BaGeAs2 (P3m1)

BaGeAs2 was modelled from PbGeN2 (P3m1; itself made from GaN by substitution) by replacing N by As, then replacing Pb by Ba.

How was it computed?
VASP relaxed the cell in PBE+D3(BJ), with PBE PAW potentials (Ge_d, As, Ba_sv), a 500 eV cutoff, Gaussian smearing of 0.1 eV. That geometry also served for r2SCAN+D3(BJ) (GPAW).

Computing times, on virtual CPUs of a shared server
Method | k-points | One run
PBE+D3(BJ) (VASP) | 11×11×4 | not given
r2SCAN+D3(BJ) (GPAW) | 11×11×4 | 2.6 min on 2 CPUs
HSE06 (VASP) | 6×6×3 | not given
One run is the wall time to compute the 4-atom cell from scratch, at fixed geometry with those k-points, plus any analysis of its bands, orbitals and charges, which differs between methods.

A machine-learned potential finds that this structure, once disturbed, distorts and gains at least 378 meV per atom. The density of states is a broadened average over interpolated bands, and can be 20% or more from the value at the Fermi level itself. The orbitals' densities at the program's own Fermi level add up to more than the PBE+D3(BJ) density of states. Two such values in three are over 10% too low, and some by half. The Fermi velocity is from interpolated bands, which at times puts it 10 to 20% too low.

Where are the atoms?
The crystal is trigonal, P3m1 (No. 156), with a = 4.270 Å, c = 8.392 Å. Its sites are As 1b (1/3, 2/3, 0.911), 1a (0, 0, 0.304); Ge 1a (0, 0, 0.026); Ba 1b (1/3, 2/3, 0.509).

What does the calculation predict?
Property | PBE+D3(BJ) | r2SCAN+D3(BJ)
Formation energy (eV/atom) | −0.068 | n/a
Volume per atom (Å³) | 33.13 | n/a
Density of states at E_F (states/eV per atom) | 0.56 | 0.42
Mean Fermi velocity (10⁵ m/s) | 2.3 | 2.4

It has no band gap in PBE+D3(BJ), and the states at the Fermi level are mainly As p.